Computed properties of Ba3Sr5Mg (Imm2)

This crystal was modelled from Ba8Mg (I4/mmm) by replacing 62.5% of the Ba by Sr in an ordered pattern.

Structure relaxed by r2SCAN in the program VASP. Also run on that structure: OFR2 (VASP). Relaxed separately: PBEsol (GPAW) and the machine-learned potential PET-MAD-S 1.6.

Computing times, on virtual CPUs of a shared Intel Xeon server
Method | k-points | One run
r2SCAN (VASP) | 7×7×7 | not given
r2SCAN (GPAW) | 7×7×7 | 19 min on 8 CPUs
PBEsol (GPAW) | 7×7×7 | 5.9 min on 8 CPUs
OFR2 (VASP) | 7×7×7 | not given
TPSS (VASP) | 7×7×7 | not given
PET-MAD-S 1.6 | n/a | under 1 s on 1 CPU
One run is the wall time to compute the 9-atom cell from scratch, at fixed geometry with those k-points, plus any analysis of its bands, orbitals and charges, which differs between methods.

OFR2 is an orbital-free form of r2SCAN, made for metals, which takes the density's Laplacian in place of the kinetic energy density. The density of states is a broadened average over interpolated bands, and can be 20% or more from the value at the Fermi level itself.

The crystal is orthorhombic (Imm2). Its primitive cell in POSCAR format:
Ba3Sr5Mg
1.0
0 0 -5.0584
6.8958 -6.9311 -2.5292
-6.8958 -6.9311 2.5292
Mg Sr Ba
1 5 3
Direct
0 0.0036 0.0036
0.6543 0.0007 0.3093
0.3493 0.995 0.6937
0.3457 0.3093 0.0007
0.6507 0.6937 0.995
0 0.6681 0.6681
0.6724 0.327 0.6718
0.3276 0.6718 0.327
0 0.331 0.331

Property | Method and value
Formation energy (eV/atom) | r2SCAN gives 0.033, PBEsol gives 0.023, PET-MAD-S 1.6 gives 0.037
Volume per atom (Å³) | r2SCAN gives 53.73, PBEsol gives 49.73, PET-MAD-S 1.6 gives 53.32
Bulk modulus (GPa) | PET-MAD-S 1.6 gives 13
Density of states within 0.4 eV of E_F (states/eV per atom) | r2SCAN gives 1.21, PBEsol gives 1.25, OFR2 gives 1.32

It has no band gap in r2SCAN, and the states at the Fermi level are mainly Sr d and Ba d.

At 0 K, PET-MAD-S 1.6 finds no imaginary vibration in a supercell of 18 atoms. In r2SCAN it is unstable against its elements.